Relaxed structures: CaC2

In CaC2, every Ca atom was replaced by Sr or La. Each began in the structure of CaC2, and the atoms and the lattice relaxed within its symmetry.

CaC2 (I4/mmm), relaxed in r2SCAN+rVV10 (VASP):
{"group": "I4/mmm", "cell": {"a": 3.85, "c": 6.393}, "sites": [["C", "4e", 0, 0, 0.4019], ["Ca", "2a", 0, 0, 0]]}

CaC2 (I4/mmm), relaxed in LDA (CP2K):
{"group": "I4/mmm", "cell": {"a": 3.77, "c": 6.252}, "sites": [["C", "4e", 0, 0, 0.3999], ["Ca", "2a", 0, 0, 0]]}

LaC2 (I4/mmm), relaxed in r2SCAN (VASP):
{"group": "I4/mmm", "cell": {"a": 3.951, "c": 6.571}, "sites": [["C", "4e", 0, 0, 0.4019], ["La", "2a", 0, 0, 0]]}

LaC2 (I4/mmm), relaxed in r2SCAN+rVV10 (VASP):
{"group": "I4/mmm", "cell": {"a": 3.935, "c": 6.561}, "sites": [["C", "4e", 0, 0, 0.4017], ["La", "2a", 0, 0, 0]]}

LaC2 (I4/mmm), relaxed in LDA (CP2K):
{"group": "I4/mmm", "cell": {"a": 3.872, "c": 6.493}, "sites": [["C", "4e", 0, 0, 0.4012], ["La", "2a", 0, 0, 0]]}

LaC2 (I4/mmm), held on the lattice of CaC2, relaxed in r2SCAN (VASP):
{"group": "I4/mmm", "cell": {"a": 3.872, "c": 6.406}, "sites": [["C", "4e", 0, 0, 0.3998], ["La", "2a", 0, 0, 0]]}

LaC2 (I4/mmm), held on the lattice of CaC2, relaxed in PBEsol (VASP):
{"group": "I4/mmm", "cell": {"a": 3.825, "c": 6.346}, "sites": [["C", "4e", 0, 0, 0.3984], ["La", "2a", 0, 0, 0]]}

LaC2 (I4/mmm), held on the lattice of CaC2, relaxed in PBE (GPAW):
{"group": "I4/mmm", "cell": {"a": 3.885, "c": 6.393}, "sites": [["C", "4e", 0, 0, 0.3992], ["La", "2a", 0, 0, 0]]}
